Relaxed structures: Ti6PtTe2

Films of Ti6PtTe2 with (10-10) faces were cut to different thicknesses. Each has the bulk's composition, and bare surfaces. Indices refer to the conventional cell of the ordered crystal (P-62m). The in-plane lattice was held at the bulk's, and all atoms relaxed.

The (10-10) surface of Ti6PtTe2 (P-62m), 6.2 Å film, relaxed in r2SCAN:
9
Lattice="7.2499 0 0 0 3.5724 0 0 0 18.0369" pbc="T T F"
Te 0.057 1.786 6.768
Ti 5.164 0 7.032
Ti 2.719 1.786 7.474
Ti 0.544 0 9.018
Pt 3.432 0 9.018
Ti 5.52 1.786 9.018
Ti 2.719 1.786 10.563
Ti 5.164 0 11.005
Te 0.057 1.786 11.269

The (10-10) surface of Ti6PtTe2 (P-62m), 6.2 Å film, relaxed in PBEsol:
9
Lattice="7.202 0 0 0 3.5248 0 0 0 18.0369" pbc="T T F"
Te 0.054 1.762 6.798
Ti 5.119 0 7.028
Ti 2.699 1.762 7.45
Ti 0.569 0 9.018
Pt 3.415 0 9.018
Ti 5.478 1.762 9.018
Ti 2.699 1.762 10.587
Ti 5.119 0 11.008
Te 0.054 1.762 11.239

The (10-10) surface of Ti6PtTe2 (P-62m), 12.5 Å film, relaxed in r2SCAN:
18
Lattice="7.2499 0 0 0 3.5724 0 0 0 24.274" pbc="T T F"
Te 0.135 1.786 6.794
Ti 5.23 0 6.871
Ti 2.864 1.786 7.375
Pt 3.491 0 8.937
Ti 5.466 1.786 8.986
Ti 0.569 0 9.076
Ti 2.652 1.786 10.542
Te 7.193 1.786 11.139
Ti 5.025 0 11.504
Ti 1.4 0 12.77
Te 3.568 1.786 13.135
Ti 6.277 1.786 13.732
Ti 4.194 0 15.198
Pt 7.116 0 15.337
Ti 1.841 1.786 15.288
Ti 6.489 1.786 16.899
Ti 1.605 0 17.403
Te 3.76 1.786 17.48

The (10-10) surface of Ti6PtTe2 (P-62m), 12.5 Å film, relaxed in PBEsol:
18
Lattice="7.202 0 0 0 3.5248 0 0 0 24.274" pbc="T T F"
Te 0.13 1.762 6.841
Ti 5.181 0 6.89
Ti 2.843 1.762 7.387
Pt 3.473 0 8.983
Ti 5.429 1.762 8.993
Ti 0.595 0 9.088
Ti 2.629 1.762 10.573
Te 7.144 1.762 11.134
Ti 4.985 0 11.498
Ti 1.384 0 12.776
Te 3.543 1.762 13.14
Ti 6.23 1.762 13.701
Ti 4.196 0 15.186
Pt 7.074 0 15.291
Ti 1.828 1.762 15.281
Ti 6.444 1.762 16.887
Ti 1.58 0 17.384
Te 3.731 1.762 17.433

The (10-10) surface of Ti6PtTe2 (P-62m), 18.7 Å film, relaxed in r2SCAN:
27
Lattice="7.2499 0 0 0 3.5724 0 0 0 30.5111" pbc="T T F"
Ti 5.243 0 6.848
Te 0.149 1.786 6.773
Ti 2.883 1.786 7.349
Pt 3.501 0 8.913
Ti 0.59 0 9.049
Ti 5.478 1.786 8.963
Ti 2.678 1.786 10.533
Te 7.207 1.786 11.108
Ti 5.032 0 11.481
Ti 1.45 0 12.705
Te 3.597 1.786 13.151
Ti 6.306 1.786 13.7
Ti 4.262 0 15.256
Pt 7.221 0 15.256
Ti 1.786 1.786 15.256
Ti 6.306 1.786 16.811
Te 3.597 1.786 17.36
Ti 1.45 0 17.806
Ti 5.032 0 19.03
Te 7.207 1.786 19.403
Ti 2.678 1.786 19.978
Ti 0.59 0 21.462
Ti 5.478 1.786 21.548
Pt 3.501 0 21.598
Ti 2.883 1.786 23.162
Ti 5.243 0 23.663
Te 0.149 1.786 23.738

The (10-10) surface of Ti6PtTe2 (P-62m), 18.7 Å film, relaxed in PBEsol:
27
Lattice="7.202 0 0 0 3.5248 0 0 0 30.5111" pbc="T T F"
Te 0.148 1.762 6.84
Ti 5.196 0 6.887
Ti 2.862 1.762 7.383
Pt 3.488 0 8.979
Ti 5.445 1.762 8.989
Ti 0.617 0 9.083
Ti 2.655 1.762 10.578
Te 7.158 1.762 11.126
Ti 4.993 0 11.498
Ti 1.427 0 12.736
Te 3.57 1.762 13.167
Ti 6.257 1.762 13.698
Ti 4.246 0 15.256
Pt 7.167 0 15.256
Ti 1.78 1.762 15.256
Ti 6.257 1.762 16.814
Te 3.57 1.762 17.344
Ti 1.427 0 17.775
Ti 4.993 0 19.013
Te 7.158 1.762 19.385
Ti 2.655 1.762 19.933
Ti 0.617 0 21.428
Pt 3.488 0 21.532
Ti 5.445 1.762 21.522
Ti 2.862 1.762 23.128
Ti 5.196 0 23.624
Te 0.148 1.762 23.671
